Relaxed structures: PtAl2

One point defect at a time was put into PtAl2: Al vacancy; Pt vacancy. The perfect cell has 48 atoms. Its lattice was held, and the atoms relaxed.

A neutral Al vacancy in PtAl2 (Fm-3m), 48-atom cell, relaxed in PBE (GPAW):
{"group": "I-43m", "cell": {"a": 11.905}, "sites": [["Al", "6b", 0, 0, 0.5], ["Al", "8c", 0.2475, 0.2475, 0.2475], ["Al", "12d", 0, 0.25, 0.5], ["Al", "12e", 0, 0, 0.2503], ["Al", "24g", 0.0021, 0.2488, 0.7512], ["Pt", "8c", 0.1245, 0.1245, 0.1245], ["Pt", "24g", 0.1239, 0.3736, 0.3736]]}

A neutral Pt vacancy in PtAl2 (Fm-3m), 48-atom cell, relaxed in PBE (GPAW):
{"group": "Im-3m", "cell": {"a": 11.905}, "sites": [["Al", "16f", 0.1237, 0.1237, 0.1237], ["Al", "48k", 0.1235, 0.3746, 0.3746], ["Pt", "6b", 0, 0, 0.5], ["Pt", "24h", 0, 0.2477, 0.2477]]}
